Relaxed structures: ZnAl6SiN8

In ZnAl6SiN8, one N atom in 16 (site 1 of 6) was replaced by C or O. All runs used one cell of 32 atoms, in which the atoms and the lattice relaxed.

C substituting for N (site 1 of 6) in ZnAl6SiN8 (Pm), 1 in 16, spin-polarized, relaxed in PBE:
32
Lattice="-5.4229 -5.0024 0 -5.4296 4.9967 0 0.0033 -4.9996 -6.3403" pbc="T T T"
Al -4.502 -4.989 -4.759
Al -6.331 -7.512 -4.741
N -6.3 -4.41 -4.724
N -0.944 -4.408 -4.711
Al -6.33 -2.509 -4.739
Al -4.561 0.014 -4.705
N -4.517 -6.912 -4.57
N -4.537 -1.901 -4.551
Al -7.257 -4.975 -3.191
N -3.622 -4.283 -3.194
Si -9.072 -2.502 -3.166
Si -3.646 -2.499 -3.174
N -7.375 -1.922 -3.168
N -1.948 -1.919 -3.172
Al -7.26 0.024 -3.149
N -3.625 0.717 -3.146
N -9.963 -1.904 -1.789
N -4.521 -1.912 -1.77
Al -4.557 -4.985 -1.636
N -6.371 -4.41 -1.629
Al -6.335 -2.512 -1.6
Al -4.506 0.01 -1.581
N -6.304 0.589 -1.616
Al -6.333 2.491 -1.601
Zn -3.575 -2.449 0
N -7.041 -1.89 0
Al -7.164 -0.001 0
Al -1.787 0.003 0
C -9.055 0.428 0
N -3.619 0.456 0
Zn -3.591 2.548 0
N -7.052 3.112 0

O substituting for N (site 1 of 6) in ZnAl6SiN8 (Pm), 1 in 16, relaxed in PBE:
32
Lattice="-5.3835 -5.0665 0 -5.3934 5.0645 0 0.0049 -5.0655 -6.313" pbc="T T T"
Al -6.266 -7.599 -4.73
Al -4.489 -5.041 -4.724
N -6.306 -4.451 -4.726
N -0.897 -4.446 -4.712
Al -6.297 -2.537 -4.729
Al -4.515 -0.03 -4.7
N -4.493 -6.945 -4.532
N -4.492 -1.935 -4.547
Al -7.188 -5.042 -3.161
Si -9.005 -2.515 -3.166
N -7.312 -1.931 -3.153
N -1.924 -1.93 -3.16
Al -7.193 0.023 -3.152
N -3.595 0.747 -3.176
N -3.59 -4.319 -3.137
Si -3.616 -2.514 -3.147
N -9.88 -1.936 -1.766
N -4.498 -1.879 -1.781
Al -4.51 -5.095 -1.613
N -6.285 -4.447 -1.601
Al -6.271 -2.533 -1.583
Al -4.494 0.024 -1.589
N -6.311 0.615 -1.587
Al -6.302 2.528 -1.584
Zn -3.559 -2.423 0
N -7.006 -1.901 0
Al -7.144 -0.035 0
Al -1.775 0.004 0
O -9.005 0.236 0
N -3.602 0.452 0
Zn -3.565 2.505 0
N -6.984 3.202 0
